Relaxed structures: KCu2TaSe4

Biaxial strain was applied to KCu2TaSe4 in the (010) plane. Positive strain is tensile. The atoms and the rest of the lattice relaxed, so that the only stress is the imposed one.

KCu2TaSe4 (Ama2), relaxed in r2SCAN (VASP):
{"group": "Ama2", "cell": {"a": 7.747, "b": 19.119, "c": 5.678}, "sites": [["Cu", "4a", 0, 0, 0.5168], ["Cu", "4b", 0.25, 0.3939, 0.5005], ["K", "4b", 0.25, 0.1828, 0.2605], ["Se", "4b", 0.25, 0.2899, 0.7505], ["Se", "4b", 0.25, 0.497, 0.7546], ["Se", "8c", 0.0048, 0.1069, 0.7482], ["Ta", "4b", 0.25, 0.3914, 0.0005]]}

KCu2TaSe4 (Ama2), relaxed in PBEsol (Quantum ESPRESSO) (doubtful):
{"group": "Ama2", "cell": {"a": 7.589, "b": 18.683, "c": 5.608}, "sites": [["Cu", "4a", 0, 0, 0.5166], ["Cu", "4b", 0.25, 0.392, 0.5005], ["K", "4b", 0.25, 0.1832, 0.2604], ["Se", "4b", 0.25, 0.2861, 0.7492], ["Se", "4b", 0.25, 0.4976, 0.7495], ["Se", "8c", 0.0099, 0.1081, 0.7514], ["Ta", "4b", 0.25, 0.3901, 0.0007]]}

KCu2TaSe4 (Ama2), -2% biaxial strain in the (010) plane, relaxed in r2SCAN (VASP):
{"group": "Ama2", "cell": {"a": 7.592, "b": 19.439, "c": 5.564}, "sites": [["Cu", "4a", 0, 0, 0.5212], ["Cu", "4b", 0.25, 0.3928, 0.5007], ["K", "4b", 0.25, 0.1824, 0.2575], ["Se", "4b", 0.25, 0.29, 0.751], ["Se", "4b", 0.25, 0.4954, 0.75], ["Se", "8c", 0.011, 0.1062, 0.7498], ["Ta", "4b", 0.25, 0.3913, 0.9998]]}

KCu2TaSe4 (Ama2), -2% biaxial strain in the (010) plane, relaxed in PBEsol (Quantum ESPRESSO) (doubtful):
{"group": "Ama2", "cell": {"a": 7.437, "b": 18.979, "c": 5.496}, "sites": [["Cu", "4a", 0, 0, 0.521], ["Cu", "4b", 0.25, 0.3909, 0.5006], ["K", "4b", 0.25, 0.183, 0.2583], ["Se", "4b", 0.25, 0.2862, 0.7498], ["Se", "4b", 0.25, 0.4961, 0.7446], ["Se", "8c", 0.0162, 0.1074, 0.7528], ["Ta", "4b", 0.25, 0.3901, 0.9998]]}

KCu2TaSe4 (Ama2), -1% biaxial strain in the (010) plane, relaxed in r2SCAN (VASP):
{"group": "Ama2", "cell": {"a": 7.669, "b": 19.275, "c": 5.621}, "sites": [["Cu", "4a", 0, 0, 0.5188], ["Cu", "4b", 0.25, 0.3931, 0.5006], ["K", "4b", 0.25, 0.1823, 0.2589], ["Se", "4b", 0.25, 0.2898, 0.751], ["Se", "4b", 0.25, 0.4961, 0.7521], ["Se", "8c", 0.0079, 0.1066, 0.749], ["Ta", "4b", 0.25, 0.3913, 0.0002]]}

KCu2TaSe4 (Ama2), -1% biaxial strain in the (010) plane, relaxed in PBEsol (Quantum ESPRESSO) (doubtful):
{"group": "Ama2", "cell": {"a": 7.513, "b": 18.819, "c": 5.552}, "sites": [["Cu", "4a", 0, 0, 0.5188], ["Cu", "4b", 0.25, 0.3914, 0.5006], ["K", "4b", 0.25, 0.1829, 0.2591], ["Se", "4b", 0.25, 0.2861, 0.7494], ["Se", "4b", 0.25, 0.4969, 0.7471], ["Se", "8c", 0.013, 0.1078, 0.7521], ["Ta", "4b", 0.25, 0.3901, 0.0003]]}

KCu2TaSe4 (Ama2), +1% biaxial strain in the (010) plane, relaxed in r2SCAN (VASP):
{"group": "Ama2", "cell": {"a": 7.824, "b": 18.978, "c": 5.734}, "sites": [["Cu", "4a", 0, 0, 0.5148], ["Cu", "4b", 0.25, 0.3947, 0.5002], ["K", "4b", 0.25, 0.1835, 0.2626], ["Se", "4b", 0.25, 0.29, 0.7501], ["Se", "4b", 0.25, 0.4979, 0.7568], ["Se", "8c", 0.0016, 0.1072, 0.7473], ["Ta", "4b", 0.25, 0.3915, 0.0006]]}

KCu2TaSe4 (Ama2), +1% biaxial strain in the (010) plane, relaxed in PBEsol (Quantum ESPRESSO) (doubtful):
{"group": "Ama2", "cell": {"a": 7.665, "b": 18.521, "c": 5.664}, "sites": [["Cu", "4a", 0, 0, 0.5147], ["Cu", "4b", 0.25, 0.3926, 0.5003], ["K", "4b", 0.25, 0.1835, 0.2615], ["Se", "4b", 0.25, 0.2859, 0.7489], ["Se", "4b", 0.25, 0.4984, 0.7519], ["Se", "8c", 0.0066, 0.1085, 0.7507], ["Ta", "4b", 0.25, 0.39, 0.001]]}

KCu2TaSe4 (Ama2), +2% biaxial strain in the (010) plane, relaxed in r2SCAN (VASP):
{"group": "Ama2", "cell": {"a": 7.902, "b": 18.833, "c": 5.791}, "sites": [["Cu", "4a", 0, 0, 0.5126], ["Cu", "4b", 0.25, 0.395, 0.4999], ["K", "4b", 0.25, 0.1843, 0.2654], ["Se", "4b", 0.25, 0.2898, 0.7502], ["Se", "4b", 0.25, 0.4986, 0.7585], ["Se", "8c", 0.0014, 0.3925, 0.2462], ["Ta", "4b", 0.25, 0.3916, 0.0006]]}

KCu2TaSe4 (Ama2), +2% biaxial strain in the (010) plane, relaxed in PBEsol (Quantum ESPRESSO) (doubtful):
{"group": "Ama2", "cell": {"a": 7.741, "b": 18.375, "c": 5.72}, "sites": [["Cu", "4a", 0, 0, 0.5125], ["Cu", "4b", 0.25, 0.3931, 0.5002], ["K", "4b", 0.25, 0.1846, 0.2634], ["Se", "4b", 0.25, 0.2859, 0.7488], ["Se", "4b", 0.25, 0.4992, 0.754], ["Se", "8c", 0.0034, 0.1088, 0.7498], ["Ta", "4b", 0.25, 0.3901, 0.0012]]}

KCu2TaSe4 (Ama2), +2% biaxial strain in the (010) plane, other dimensions held, relaxed in r2SCAN (VASP):
{"group": "Ama2", "cell": {"a": 7.902, "b": 19.119, "c": 5.791}, "sites": [["Cu", "4a", 0, 0, 0.5126], ["Cu", "4b", 0.25, 0.3954, 0.4997], ["K", "4b", 0.25, 0.1836, 0.2673], ["Se", "4b", 0.25, 0.2918, 0.7507], ["Se", "4b", 0.25, 0.4978, 0.7581], ["Se", "8c", 0.0013, 0.3938, 0.2455], ["Ta", "4b", 0.25, 0.3925, 0.0002]]}

KCu2TaSe4 (Ama2), +2% biaxial strain in the (010) plane, other dimensions held, relaxed in PBEsol (Quantum ESPRESSO) (doubtful):
{"group": "Ama2", "cell": {"a": 7.741, "b": 18.682, "c": 5.72}, "sites": [["Cu", "4a", 0, 0, 0.5126], ["Cu", "4b", 0.25, 0.394, 0.5], ["K", "4b", 0.25, 0.1846, 0.2652], ["Se", "4b", 0.25, 0.2883, 0.7489], ["Se", "4b", 0.25, 0.4986, 0.754], ["Se", "8c", 0.0036, 0.1074, 0.7491], ["Ta", "4b", 0.25, 0.3912, 0.0007]]}
